Crystal record: MgVGeO5 (P-1)

The starting structure is that of CaZrGeO5 (P-1), with Zr replaced by V, and Ca replaced by Mg.

Method
VASP relaxed the atoms and the lattice in PBE+U, with PBE PAW potentials (O, Mg, V_pv, Ge_d), a 520 eV cutoff, Gaussian smearing of 0.05 eV, U = 3.25 eV on V d and 5×5×4 k-points along the computed cell's own vectors. r2SCAN was run once at that geometry, with no U, from the same starting spins. The spins are collinear and spin–orbit coupling is left out, so no moment has an orbital part. An atom's moment is the part within a sphere round it, so the atoms' moments needn't add up to the cell's. In a test, such moments on V to Ni lay typically 0.2 to 0.4 μB from measured ordered moments. In a test, a search of spin orders like the one below ended with antiparallel spins for three in four known antiferromagnets, and with parallel ones for seven in eight ferromagnets.

Computing times, on virtual CPUs of a shared server
Method | k-points | Work | Runs | Total CPU time
PBE+U (VASP) | 5×5×4 | 1 cell of 16 atoms, relaxed | 3 | 2.7 h
r2SCAN (VASP) | 5×5×4 | 1 cell of 16 atoms, fixed geometry | 1 | 80 min
A total includes any relaxation, mostly from another method's geometry, and further runs for band edges, spin states, other properties or references, whose cells and meshes can differ.

The PBE+U formation energy is against the pure elements, each relaxed by the same method but with no U on V. It includes the fitted corrections of Wang et al. (2021) that the Materials Project uses: −0.687 eV for each O and −1.700 eV for each V. In a test on known compounds, such values lay typically 0.05 eV per atom from measured enthalpies, and over 0.18 in one case of ten. It doesn't show whether the crystal is stable against other compounds.

Results
Net spin moment of the 16-atom cell: PBE+U gives 2.00 μB, r2SCAN gives 2.00 μB
Formation energy: PBE+U gives −2.499 eV/atom
Volume: PBE+U gives 10.88 Å³ per atom

In PBE+U the state given has parallel spins, and a gap at the computed k-points. Its spins started with sizes of 3 μB on V. The crystal was first relaxed from a start with parallel spins, and one other pattern of signs was then tried at that geometry. The first state is the one given. The other had antiparallel spins that cancel, and lay 4 meV per atom of V above it. So small a difference leaves the true order open. The relaxation kept the symmetry of the atoms and their starting spins. Any distortions of under 0.02 Å were then averaged out.

Structure
The crystal is triclinic (P-1). Its 16-atom cell in extended XYZ format, in Å:
16
Lattice="5.1797 -0.2407 0.1262 -1.8078 5.315 -0.0806 -1.1774 -2.2631 6.4152" pbc="T T T"
O 0.12 1.146 4.829
O 2.074 1.666 1.632
O -1.296 -0.674 6.375
O 3.491 3.485 0.086
O 1.923 2.982 4.043
O 0.272 -0.171 2.418
O -0.587 2.41 2.628
O 2.782 0.401 3.833
O 0.933 4.123 1.005
O 1.262 -1.312 5.456
Mg 3.768 0.438 1.785
Mg -1.574 2.373 4.676
V 1.097 1.406 3.23
V 1.686 2.537 0.023
Ge 2.947 -0.986 4.979
Ge -0.753 3.797 1.482

Spin moments in μB, in the same order of atoms:
PBE+U: −0.06 −0.06 0.00 0.00 −0.01 −0.01 0.00 0.00 −0.01 −0.01 0.00 0.00 1.02 1.03 0.01 0.01
r2SCAN: −0.07 −0.07 0.01 0.01 −0.01 −0.01 0.00 0.00 −0.01 −0.01 0.00 0.00 1.01 1.02 0.01 0.01